Relaxed structures: CdGeAs2

In CdGeAs2, one Cd atom in 8 was replaced by Be, Sr or Lu. All runs used one cell of 32 atoms, in which the atoms and the lattice relaxed.

Be substituting for Cd in CdGeAs2 (I-42d), 1 in 8, relaxed in r2SCAN (VASP):
{"group": "I-4", "cell": {"a": 8.357, "c": 22.573}, "sites": [["As", "8g", 0.0124, 0.7335, 0.939], ["As", "8g", 0.0129, 0.2358, 0.1861], ["As", "8g", 0.0145, 0.2571, 0.6951], ["As", "8g", 0.0157, 0.7409, 0.4342], ["Be", "2d", 0, 0.5, 0.75], ["Cd", "2a", 0, 0, 0], ["Cd", "2b", 0, 0, 0.5], ["Cd", "2c", 0, 0.5, 0.25], ["Cd", "8g", 0.2409, 0.7475, 0.6269], ["Ge", "4e", 0, 0, 0.2482], ["Ge", "4f", 0, 0.5, 0.0038], ["Ge", "8g", 0.2434, 0.7442, 0.8731]]}

Be substituting for Cd in CdGeAs2 (I-42d), 1 in 8, relaxed in PBEsol (GPAW):
{"group": "I-4", "cell": {"a": 8.31, "c": 22.558}, "sites": [["As", "8g", 0.0104, 0.7356, 0.939], ["As", "8g", 0.0104, 0.2381, 0.186], ["As", "8g", 0.0127, 0.259, 0.6952], ["As", "8g", 0.0133, 0.7432, 0.4342], ["Be", "2d", 0, 0.5, 0.75], ["Cd", "2a", 0, 0, 0], ["Cd", "2b", 0, 0, 0.5], ["Cd", "2c", 0, 0.5, 0.25], ["Cd", "8g", 0.2403, 0.7472, 0.627], ["Ge", "4e", 0, 0, 0.2483], ["Ge", "4f", 0, 0.5, 0.0039], ["Ge", "8g", 0.2436, 0.7442, 0.8731]]}

Sr substituting for Cd in CdGeAs2 (I-42d), 1 in 8, relaxed in r2SCAN (VASP):
{"group": "I-4", "cell": {"a": 8.615, "c": 22.405}, "sites": [["As", "8g", 0.0136, 0.7307, 0.4405], ["As", "8g", 0.0142, 0.2345, 0.1889], ["As", "8g", 0.0158, 0.737, 0.9361], ["As", "8g", 0.019, 0.2185, 0.6798], ["Cd", "2a", 0, 0, 0], ["Cd", "2b", 0, 0, 0.5], ["Cd", "2c", 0, 0.5, 0.25], ["Cd", "8g", 0.2455, 0.747, 0.1238], ["Ge", "4e", 0, 0, 0.2531], ["Ge", "4f", 0, 0.5, 0.5033], ["Ge", "8g", 0.2433, 0.2555, 0.1232], ["Sr", "2d", 0, 0.5, 0.75]]}

Sr substituting for Cd in CdGeAs2 (I-42d), 1 in 8, relaxed in PBEsol (GPAW):
{"group": "I-4", "cell": {"a": 8.55, "c": 22.466}, "sites": [["As", "8g", 0.0104, 0.7327, 0.4407], ["As", "8g", 0.0118, 0.2368, 0.1891], ["As", "8g", 0.0136, 0.7397, 0.9361], ["As", "8g", 0.0173, 0.22, 0.6792], ["Cd", "2a", 0, 0, 0], ["Cd", "2b", 0, 0, 0.5], ["Cd", "2c", 0, 0.5, 0.25], ["Cd", "8g", 0.2454, 0.7475, 0.124], ["Ge", "4e", 0, 0, 0.2532], ["Ge", "4f", 0, 0.5, 0.5036], ["Ge", "8g", 0.2422, 0.2563, 0.1228], ["Sr", "2d", 0, 0.5, 0.75]]}

Lu substituting for Cd in CdGeAs2 (I-42d), 1 in 8, relaxed in r2SCAN (VASP):
{"group": "I-4", "cell": {"a": 8.529, "c": 22.67}, "sites": [["As", "8g", 0.0111, 0.7355, 0.4379], ["As", "8g", 0.0125, 0.2366, 0.1874], ["As", "8g", 0.0134, 0.7359, 0.9378], ["As", "8g", 0.0197, 0.2299, 0.6862], ["Cd", "2a", 0, 0, 0], ["Cd", "2b", 0, 0, 0.5], ["Cd", "2c", 0, 0.5, 0.25], ["Cd", "8g", 0.2486, 0.2513, 0.8748], ["Ge", "4e", 0, 0, 0.2488], ["Ge", "4f", 0, 0.5, 0], ["Ge", "8g", 0.2449, 0.2513, 0.1232], ["Lu", "2d", 0, 0.5, 0.75]]}

Lu substituting for Cd in CdGeAs2 (I-42d), 1 in 8, relaxed in PBEsol (GPAW):
{"group": "I-4", "cell": {"a": 8.474, "c": 22.65}, "sites": [["As", "8g", 0.0074, 0.7378, 0.4377], ["As", "8g", 0.01, 0.239, 0.1873], ["As", "8g", 0.011, 0.7381, 0.9379], ["As", "8g", 0.0196, 0.2307, 0.6861], ["Cd", "2a", 0, 0, 0], ["Cd", "2b", 0, 0, 0.5], ["Cd", "2c", 0, 0.5, 0.25], ["Cd", "8g", 0.2469, 0.7475, 0.6259], ["Ge", "4e", 0, 0, 0.2485], ["Ge", "4f", 0, 0.5, 0.0001], ["Ge", "8g", 0.2439, 0.2518, 0.1228], ["Lu", "2d", 0, 0.5, 0.75]]}
